Relaxed structures: WMoSe3Te

In WMoSe3Te, one Se atom in 12 (site 1 of 3) was replaced by S, Br or Bi. All runs used one cell of 24 atoms, in which the atoms and the lattice relaxed.

S substituting for Se (site 1 of 3) in WMoSe3Te (P3m1), 1 in 12, relaxed in PBE+D3(BJ) (VASP):
{"group": "P3m1", "cell": {"a": 6.644, "c": 12.993}, "sites": [["Mo", "1a", 0, 0, 0.7391], ["Mo", "3d", 0.5001, 0.0002, 0.7388], ["S", "1a", 0, 0, 0.3716], ["Se", "1a", 0, 0, 0.1246], ["Se", "1b", "1/3", "2/3", 0.6126], ["Se", "3d", 0.3326, 0.1663, 0.6123], ["Se", "3d", 0.5001, 0.0002, 0.3842], ["Se", "3d", 0.5003, 0.0006, 0.1275], ["Te", "1b", "1/3", "2/3", 0.8852], ["Te", "3d", 0.3336, 0.1668, 0.8853], ["W", "1b", "1/3", "2/3", 0.2556], ["W", "3d", 0.3293, 0.1647, 0.2556]]}

Br substituting for Se (site 1 of 3) in WMoSe3Te (P3m1), 1 in 12, spin-polarized, relaxed in PBE+D3(BJ) (VASP):
{"group": "P3m1", "cell": {"a": 6.653, "c": 13.011}, "sites": [["Br", "1a", 0, 0, 0.389], ["Mo", "1a", 0, 0, 0.7386], ["Mo", "3d", 0.0001, 0.5001, 0.7387], ["Se", "1a", 0, 0, 0.1277], ["Se", "1b", "1/3", "2/3", 0.6125], ["Se", "3d", 0.0011, 0.5005, 0.3834], ["Se", "3d", 0.3336, 0.1668, 0.6126], ["Se", "3d", 0.5007, 0.0015, 0.1244], ["Te", "1b", "1/3", "2/3", 0.8852], ["Te", "3d", 0.3332, 0.1666, 0.8852], ["W", "1b", "1/3", "2/3", 0.2538], ["W", "3d", 0.3397, 0.1698, 0.2536]]}

Bi substituting for Se (site 1 of 3) in WMoSe3Te (P3m1), 1 in 12, relaxed in PBE+D3(BJ) (VASP):
{"group": "P3m1", "cell": {"a": 6.683, "c": 13.12}, "sites": [["Bi", "1a", 0, 0, 0.4099], ["Mo", "1a", 0, 0, 0.7412], ["Mo", "3d", 0.002, 0.501, 0.7419], ["Se", "1a", 0, 0, 0.1232], ["Se", "1b", "1/3", "2/3", 0.6158], ["Se", "3d", 0.0004, 0.5002, 0.3754], ["Se", "3d", 0.0006, 0.5003, 0.1219], ["Se", "3d", 0.3352, 0.1676, 0.6176], ["Te", "1b", "1/3", "2/3", 0.8874], ["Te", "3d", 0.3329, 0.1664, 0.8861], ["W", "1b", "1/3", "2/3", 0.2494], ["W", "3d", 0.3325, 0.1663, 0.2481]]}
